MnNi6Hg (P-6m2)

This crystal was derived from MnNi6Zn (P-6m2) by replacing Zn by Hg.

Structure relaxed by r2SCAN in the program VASP. Relaxed separately: PBEsol (VASP) and the machine-learned potential PET-OMat-S.

Computing times, on virtual CPUs of a shared Intel Xeon server
Method | k-points | One run
r2SCAN (VASP) | 9×9×9 | not given
r2SCAN (GPAW) | 9×9×9 | 6.3 min on 8 CPUs
PBEsol (VASP) | 9×9×9 | not given
r2SCAN-L (VASP) | 9×9×9 | not given
PET-OMat-S | n/a | under 1 s on 1 CPU
PBEsol+DMFT (w2dynamics) | 12×12×12 | not given
One run is the wall time to compute the 8-atom cell from scratch, at fixed geometry with those k-points, plus any analysis of its bands, orbitals and charges, which differs between methods. DMFT's k-points and times are for primitive cells, which can have fewer atoms, and one run covers its bands and all the iterations of its loop.

r2SCAN tends to overstate a metal's moments. The formation energy's elemental references include antiferromagnetic fcc Mn. The density of states is a broadened average over interpolated bands, and can be 20% or more from the value at the Fermi level itself. Bulk MnNi6Hg was computed with parallel spins. At its relaxed geometry under PBEsol, one antiparallel start ends about 15 meV per magnetic atom higher, and no other order was tried.

data_MnNi6Hg
_symmetry_space_group_name_H-M 'P-6m2'
_symmetry_Int_Tables_number 187
_cell_length_a 5.201
_cell_length_b 5.201
_cell_length_c 4.16
_cell_angle_alpha 90
_cell_angle_beta 90
_cell_angle_gamma 120
loop_
_atom_site_label
_atom_site_fract_x
_atom_site_fract_y
_atom_site_fract_z
Mn1 0.6667 0.3333 0
Ni1 0.1776 0.3551 0
Ni2 0.0097 0.5049 0.5
Hg1 0 0 0.5

At 0 K, PET-OMat-S finds no imaginary vibration in a supercell of 64 atoms. In r2SCAN it is unstable against its elements.

Property | r2SCAN | PBEsol | PET-OMat-S
Formation energy (eV/atom) | 0.063 | 0.093 | 0.093
Spin moment per atom (μB) | 0.91 | 0.75 | n/a
Volume per atom (Å³) | 12.18 | 11.81 | 12.34
Bulk modulus (GPa) | n/a | n/a | 160
Density of states at E_F (states/eV per atom) | 0.74 | 1.12 | n/a

It has no band gap in r2SCAN, and the states at the Fermi level are mainly Ni d. Dynamical mean-field theory (PBEsol+DMFT in w2dynamics; U = 6 eV and J = 0.76 eV on Mn d; U = 8.5 eV and J = 0.93 eV on Ni d) describes the paramagnet at 600 K. Such results depend on U and J. The paramagnet is a metal whose carriers scatter off the localised d electrons of Mn, so no mass enhancement is given. It has unscreened d moments of up to 3.7 μB.